Relaxed structures: CdSb2

Films of CdSb2 with (0001) faces were cut to different thicknesses. Each has the bulk's composition, and bare surfaces. The in-plane lattice was held at the bulk's, and all atoms relaxed.

CdSb2 (P-3m1), relaxed in OFR2 (VASP):
{"group": "P-3m1", "cell": {"a": 4.152, "c": 5.478}, "sites": [["Cd", "1a", 0, 0, 0], ["Sb", "2d", "1/3", "2/3", 0.6619]]}

The (0001) surface of CdSb2 (P-3m1), 5.5 Å film, relaxed in r2SCAN (VASP):
3
Lattice="4.2012 0 0 -2.1006 3.6383 0 0 0 16.7001" pbc="T T F"
Sb 0 2.426 6.925
Cd 0 0 8.35
Sb 2.101 1.213 9.775

The (0001) surface of CdSb2 (P-3m1), 5.5 Å film, relaxed in PBEsol (VASP):
3
Lattice="4.1406 0 0 -2.0703 3.5858 0 0 0 16.7001" pbc="T T F"
Sb 0 2.391 6.885
Cd 0 0 8.35
Sb 2.07 1.195 9.815

The (0001) surface of CdSb2 (P-3m1), 11.0 Å film, relaxed in r2SCAN (VASP):
6
Lattice="4.2012 0 0 -2.1006 3.6383 0 0 0 22.1814" pbc="T T F"
Sb 0 2.426 6.496
Cd 0 0 8.026
Sb 2.101 1.213 10.236
Sb 0 2.426 11.945
Cd 0 0 14.156
Sb 2.101 1.213 15.686

The (0001) surface of CdSb2 (P-3m1), 11.0 Å film, relaxed in PBEsol (VASP):
6
Lattice="4.1406 0 0 -2.0703 3.5858 0 0 0 22.1814" pbc="T T F"
Sb 0 2.391 6.631
Cd 0 0 8.222
Sb 2.07 1.195 10.195
Sb 0 2.391 11.986
Cd 0 0 13.959
Sb 2.07 1.195 15.551

The (0001) surface of CdSb2 (P-3m1), 16.4 Å film, relaxed in r2SCAN (VASP):
9
Lattice="4.2012 0 0 -2.1006 3.6383 0 0 0 27.6627" pbc="T T F"
Sb 0 2.426 6.659
Cd 0 0 8.16
Sb 2.101 1.213 10.186
Sb 0 2.426 11.92
Cd 0 0 13.831
Sb 2.101 1.213 15.742
Sb 0 2.426 17.477
Cd 0 0 19.503
Sb 2.101 1.213 21.004

The (0001) surface of CdSb2 (P-3m1), 16.4 Å film, relaxed in PBEsol (VASP):
9
Lattice="4.1406 0 0 -2.0703 3.5858 0 0 0 27.6627" pbc="T T F"
Sb 0 2.391 6.804
Cd 0 0 8.343
Sb 2.07 1.195 10.22
Sb 0 2.391 12.007
Cd 0 0 13.831
Sb 2.07 1.195 15.656
Sb 0 2.391 17.443
Cd 0 0 19.32
Sb 2.07 1.195 20.859

The (0001) surface of CdSb2 (P-3m1), 21.9 Å film, relaxed in r2SCAN (VASP):
12
Lattice="4.2012 0 0 -2.1006 3.6383 0 0 0 33.144" pbc="T T F"
Sb 0 2.426 6.697
Cd 0 0 8.176
Sb 2.101 1.213 10.151
Sb 0 2.426 11.915
Cd 0 0 13.795
Sb 2.101 1.213 15.71
Sb 0 2.426 17.434
Cd 0 0 19.349
Sb 2.101 1.213 21.229
Sb 0 2.426 22.993
Cd 0 0 24.968
Sb 2.101 1.213 26.447

The (0001) surface of CdSb2 (P-3m1), 21.9 Å film, relaxed in PBEsol (VASP):
12
Lattice="4.1406 0 0 -2.0703 3.5858 0 0 0 33.144" pbc="T T F"
Sb 0 2.391 6.799
Cd 0 0 8.333
Sb 2.07 1.195 10.205
Sb 0 2.391 12.009
Cd 0 0 13.831
Sb 2.07 1.195 15.693
Sb 0 2.391 17.451
Cd 0 0 19.313
Sb 2.07 1.195 21.135
Sb 0 2.391 22.939
Cd 0 0 24.812
Sb 2.07 1.195 26.345
